Computed properties of NaSbF4 (R-3m)

This crystal was built from NaBiF4 (R-3m; itself made from CaF2 by substitution) by replacing Bi by Sb.

PBE: plane-wave DFT (VASP), gave the structure
HSE06@PBE: hybrid DFT (GPAW), at the PBE geometry
PET-MAD-S 1.6: machine-learned potential, relaxed for itself
r2SCAN+D3(BJ): meta-GGA DFT (GPAW), at the PBE geometry

Computing times, on virtual CPUs of a shared server
Method | k-points | One run
PBE (VASP) | 7×7×7 | not given
r2SCAN+D3(BJ) (GPAW) | 7×7×7 | 6.2 min on 2 CPUs
HSE06@PBE (GPAW) | 4×4×4 | 6.3 min on 2 CPUs
PET-MAD-S 1.6 | n/a | under 1 s on 1 CPU
One run is the wall time to compute the 6-atom cell from scratch, at fixed geometry with those k-points, plus any analysis of its bands, orbitals and charges, which differs between methods.

A machine-learned potential finds that this structure, once disturbed, distorts and gains at least 56 meV per atom.

Trigonal, R-3m (No. 166, hexagonal axes), with a = 4.056 Å, c = 18.776 Å
F 6c (0, 0, 0.1374), 6c (0, 0, 0.3849)
Na 3a (0, 0, 0)
Sb 3b (0, 0, 1/2)

Na has 8 F at 2.53 to 2.58 Å; Sb has 8 F at 2.16 to 2.41 Å.

At 0 K, PBE finds it unstable, with imaginary vibration at the zone centre (down to 126i cm⁻¹).

Property | Method and value
Band gap (eV) | PBE gives 3.70, HSE06@PBE gives 5.00, r2SCAN+D3(BJ) gives 4.06
Formation energy (eV/atom) | PBE gives −2.427, PET-MAD-S 1.6 gives −2.570
Volume per atom (Å³) | PBE gives 14.86, PET-MAD-S 1.6 gives 14.13
Bulk modulus (GPa) | PBE gives 49, PET-MAD-S 1.6 gives 56
Mean electronic permittivity | PBE gives 2.92
Shear modulus (GPa) | PBE gives 22, PET-MAD-S 1.6 gives 28
Highest TO phonon at Γ (cm⁻¹) | PBE gives 417, PET-MAD-S 1.6 gives 434

In PBE the gap is direct; the valence edge is mainly F p and Sb s; the conduction edge is mainly Sb p.